Relaxed structures: Ca4MgCdP2As2

Biaxial strain was applied to Ca4MgCdP2As2 in the (001) plane. Positive strain is tensile. Indices refer to the conventional cell of the ordered crystal (Cm). The atoms and the rest of the lattice relaxed, so that the only stress is the imposed one.

Ca4MgCdP2As2 (Cm), relaxed in HSE06 (VASP):
{"group": "Cm", "cell": {"a": 16.037, "b": 4.232, "c": 7.285, "beta": 90.22}, "sites": [["As", "2a", 0.0623, 0.5, 0.7118], ["As", "2a", 0.4348, 0, 0.2034], ["Ca", "2a", 0.0386, 0, 0.0031], ["Ca", "2a", 0.2049, 0, 0.6467], ["Ca", "2a", 0.2947, 0.5, 0.1459], ["Ca", "2a", 0.4617, 0.5, 0.4997], ["Cd", "2a", 0.0984, 0.5, 0.342], ["Mg", "2a", 0.4008, 0, 0.839], ["P", "2a", 0.1796, 0, 0.2459], ["P", "2a", 0.3242, 0.5, 0.7494]]}

Ca4MgCdP2As2 (Cm), -0.5% biaxial strain in the (001) plane, relaxed in HSE06 (VASP):
{"group": "Cm", "cell": {"a": 15.957, "b": 4.21, "c": 7.317, "beta": 90.24}, "sites": [["As", "2a", 0.0624, 0.5, 0.7114], ["As", "2a", 0.4348, 0, 0.2028], ["Ca", "2a", 0.0394, 0, 0.0032], ["Ca", "2a", 0.2049, 0, 0.6455], ["Ca", "2a", 0.2946, 0.5, 0.1445], ["Ca", "2a", 0.4609, 0.5, 0.4997], ["Cd", "2a", 0.0982, 0.5, 0.3427], ["Mg", "2a", 0.401, 0, 0.8396], ["P", "2a", 0.18, 0, 0.2471], ["P", "2a", 0.3239, 0.5, 0.7503]]}

Ca4MgCdP2As2 (Cm), -0.5% biaxial strain in the (001) plane, relaxed in PBEsol (VASP):
{"group": "Cm", "cell": {"a": 15.78, "b": 4.185, "c": 7.215, "beta": 90.11}, "sites": [["As", "2a", 0.0638, 0.5, 0.7133], ["As", "2a", 0.4339, 0, 0.2056], ["Ca", "2a", 0.0388, 0, 0.004], ["Ca", "2a", 0.2048, 0, 0.6453], ["Ca", "2a", 0.2942, 0.5, 0.1457], ["Ca", "2a", 0.4623, 0.5, 0.4998], ["Cd", "2a", 0.0984, 0.5, 0.3419], ["Mg", "2a", 0.4006, 0, 0.8386], ["P", "2a", 0.1805, 0, 0.2451], ["P", "2a", 0.3227, 0.5, 0.7476]]}

Ca4MgCdP2As2 (Cm), -0.5% biaxial strain in the (001) plane, relaxed in r2SCAN (VASP):
{"group": "Cm", "cell": {"a": 15.957, "b": 4.21, "c": 7.305, "beta": 90.23}, "sites": [["As", "2a", 0.0624, 0.5, 0.7118], ["As", "2a", 0.4346, 0, 0.2024], ["Ca", "2a", 0.0392, 0, 0.0033], ["Ca", "2a", 0.2046, 0, 0.6463], ["Ca", "2a", 0.2947, 0.5, 0.1457], ["Ca", "2a", 0.4616, 0.5, 0.4989], ["Cd", "2a", 0.0981, 0.5, 0.3426], ["Mg", "2a", 0.4009, 0, 0.8392], ["P", "2a", 0.1799, 0, 0.2469], ["P", "2a", 0.3241, 0.5, 0.7497]]}

Ca4MgCdP2As2 (Cm), +0.5% biaxial strain in the (001) plane, relaxed in HSE06 (VASP):
{"group": "Cm", "cell": {"a": 16.117, "b": 4.253, "c": 7.253, "beta": 90.21}, "sites": [["As", "2a", 0.0623, 0.5, 0.7122], ["As", "2a", 0.4348, 0, 0.2039], ["Ca", "2a", 0.0379, 0, 0.0029], ["Ca", "2a", 0.2048, 0, 0.6478], ["Ca", "2a", 0.2948, 0.5, 0.1473], ["Ca", "2a", 0.4624, 0.5, 0.4995], ["Cd", "2a", 0.0987, 0.5, 0.3413], ["Mg", "2a", 0.4005, 0, 0.8385], ["P", "2a", 0.1792, 0, 0.2448], ["P", "2a", 0.3245, 0.5, 0.7486]]}

Ca4MgCdP2As2 (Cm), +0.5% biaxial strain in the (001) plane, relaxed in PBEsol (VASP):
{"group": "Cm", "cell": {"a": 15.939, "b": 4.227, "c": 7.144, "beta": 90.08}, "sites": [["As", "2a", 0.0637, 0.5, 0.7143], ["As", "2a", 0.434, 0, 0.2068], ["Ca", "2a", 0.0372, 0, 0.0038], ["Ca", "2a", 0.2046, 0, 0.6481], ["Ca", "2a", 0.2945, 0.5, 0.1491], ["Ca", "2a", 0.4639, 0.5, 0.4996], ["Cd", "2a", 0.0989, 0.5, 0.3403], ["Mg", "2a", 0.4, 0, 0.8371], ["P", "2a", 0.1798, 0, 0.2423], ["P", "2a", 0.3233, 0.5, 0.7456]]}

Ca4MgCdP2As2 (Cm), +0.5% biaxial strain in the (001) plane, relaxed in r2SCAN (VASP):
{"group": "Cm", "cell": {"a": 16.117, "b": 4.252, "c": 7.24, "beta": 90.19}, "sites": [["As", "2a", 0.0622, 0.5, 0.7126], ["As", "2a", 0.4347, 0, 0.2034], ["Ca", "2a", 0.0378, 0, 0.003], ["Ca", "2a", 0.2045, 0, 0.6487], ["Ca", "2a", 0.2949, 0.5, 0.1488], ["Ca", "2a", 0.4631, 0.5, 0.4987], ["Cd", "2a", 0.0985, 0.5, 0.3412], ["Mg", "2a", 0.4004, 0, 0.838], ["P", "2a", 0.1792, 0, 0.2445], ["P", "2a", 0.3247, 0.5, 0.748]]}

Ca4MgCdP2As2 (Cm), +1% biaxial strain in the (001) plane, relaxed in HSE06 (VASP):
{"group": "Cm", "cell": {"a": 16.198, "b": 4.274, "c": 7.221, "beta": 90.19}, "sites": [["As", "2a", 0.0622, 0.5, 0.7126], ["As", "2a", 0.4349, 0, 0.2044], ["Ca", "2a", 0.0372, 0, 0.0028], ["Ca", "2a", 0.2048, 0, 0.649], ["Ca", "2a", 0.2949, 0.5, 0.1488], ["Ca", "2a", 0.4631, 0.5, 0.4994], ["Cd", "2a", 0.0989, 0.5, 0.3406], ["Mg", "2a", 0.4003, 0, 0.8379], ["P", "2a", 0.1789, 0, 0.2436], ["P", "2a", 0.3248, 0.5, 0.7477]]}

Ca4MgCdP2As2 (Cm), +1% biaxial strain in the (001) plane, relaxed in PBEsol (VASP):
{"group": "Cm", "cell": {"a": 16.018, "b": 4.248, "c": 7.108, "beta": 90.07}, "sites": [["As", "2a", 0.0636, 0.5, 0.7147], ["As", "2a", 0.4341, 0, 0.2074], ["Ca", "2a", 0.0364, 0, 0.0037], ["Ca", "2a", 0.2045, 0, 0.6496], ["Ca", "2a", 0.2946, 0.5, 0.1508], ["Ca", "2a", 0.4647, 0.5, 0.4995], ["Cd", "2a", 0.0992, 0.5, 0.3394], ["Mg", "2a", 0.3998, 0, 0.8363], ["P", "2a", 0.1794, 0, 0.2409], ["P", "2a", 0.3236, 0.5, 0.7445]]}

Ca4MgCdP2As2 (Cm), +1% biaxial strain in the (001) plane, relaxed in r2SCAN (VASP):
{"group": "Cm", "cell": {"a": 16.198, "b": 4.273, "c": 7.208, "beta": 90.18}, "sites": [["As", "2a", 0.0621, 0.5, 0.7129], ["As", "2a", 0.4347, 0, 0.2039], ["Ca", "2a", 0.0371, 0, 0.0028], ["Ca", "2a", 0.2045, 0, 0.6499], ["Ca", "2a", 0.295, 0.5, 0.1503], ["Ca", "2a", 0.4638, 0.5, 0.4986], ["Cd", "2a", 0.0988, 0.5, 0.3405], ["Mg", "2a", 0.4002, 0, 0.8374], ["P", "2a", 0.1788, 0, 0.2433], ["P", "2a", 0.325, 0.5, 0.7471]]}

Ca4MgCdP2As2 (Cm), +1% biaxial strain in the (001) plane, other dimensions held, relaxed in HSE06 (VASP):
{"group": "Cm", "cell": {"a": 16.198, "b": 4.274, "c": 7.285, "beta": 90.23}, "sites": [["As", "2a", 0.062, 0.5, 0.7118], ["As", "2a", 0.4351, 0, 0.2035], ["Ca", "2a", 0.0379, 0, 0.0031], ["Ca", "2a", 0.2049, 0, 0.6473], ["Ca", "2a", 0.2947, 0.5, 0.1468], ["Ca", "2a", 0.4624, 0.5, 0.4997], ["Cd", "2a", 0.0986, 0.5, 0.3415], ["Mg", "2a", 0.4006, 0, 0.8386], ["P", "2a", 0.1789, 0, 0.2455], ["P", "2a", 0.3248, 0.5, 0.7491]]}

Ca4MgCdP2As2 (Cm), +1% biaxial strain in the (001) plane, other dimensions held, relaxed in PBEsol (VASP):
{"group": "Cm", "cell": {"a": 16.018, "b": 4.248, "c": 7.18, "beta": 90.09}, "sites": [["As", "2a", 0.0634, 0.5, 0.7138], ["As", "2a", 0.4343, 0, 0.2063], ["Ca", "2a", 0.0373, 0, 0.0039], ["Ca", "2a", 0.2047, 0, 0.6476], ["Ca", "2a", 0.2944, 0.5, 0.1485], ["Ca", "2a", 0.4639, 0.5, 0.4997], ["Cd", "2a", 0.0988, 0.5, 0.3405], ["Mg", "2a", 0.4002, 0, 0.8372], ["P", "2a", 0.1794, 0, 0.2432], ["P", "2a", 0.3236, 0.5, 0.7462]]}

Ca4MgCdP2As2 (Cm), +1% biaxial strain in the (001) plane, other dimensions held, relaxed in r2SCAN (VASP):
{"group": "Cm", "cell": {"a": 16.198, "b": 4.273, "c": 7.273, "beta": 90.21}, "sites": [["As", "2a", 0.062, 0.5, 0.7122], ["As", "2a", 0.4349, 0, 0.203], ["Ca", "2a", 0.0378, 0, 0.0031], ["Ca", "2a", 0.2046, 0, 0.6481], ["Ca", "2a", 0.2948, 0.5, 0.1482], ["Ca", "2a", 0.4631, 0.5, 0.4989], ["Cd", "2a", 0.0984, 0.5, 0.3414], ["Mg", "2a", 0.4005, 0, 0.8382], ["P", "2a", 0.1788, 0, 0.2452], ["P", "2a", 0.325, 0.5, 0.7485]]}
